Relaxed structures: Hg2SnSiAs4

The Si and Hg atoms of Hg2SnSiAs4 were arranged in different patterns on the sites that they share. All patterns used one cell of 16 atoms with 6 of these sites, and the atoms and the lattice relaxed.

Hg2SnSiAs4 (C2), relaxed in PBEsol (VASP):
{"group": "C2", "cell": {"a": 8.48, "b": 11.584, "c": 5.996, "beta": 134.99}, "sites": [["As", "4c", 0.2307, 0.1332, 0.4993], ["As", "4c", 0.2314, 0.3667, 0.9618], ["Hg", "2a", 0, 0.0002, 0], ["Hg", "2b", 0, 0.7502, 0.5], ["Si", "2b", 0, 0.25, 0.5], ["Sn", "2a", 0, 0.5, 0]]}

Hg2SnSiAs4 (Fmm2), relaxed in PBEsol (VASP):
{"group": "Fmm2", "cell": {"a": 8.266, "b": 8.316, "c": 12.155}, "sites": [["As", "8c", 0, 0.229, 0.8804], ["As", "8d", 0.2295, 0, 0.1203], ["Hg", "8b", 0.25, 0.25, 0.2495], ["Si", "4a", 0, 0, 0], ["Sn", "4a", 0, 0, 0.4995]]}
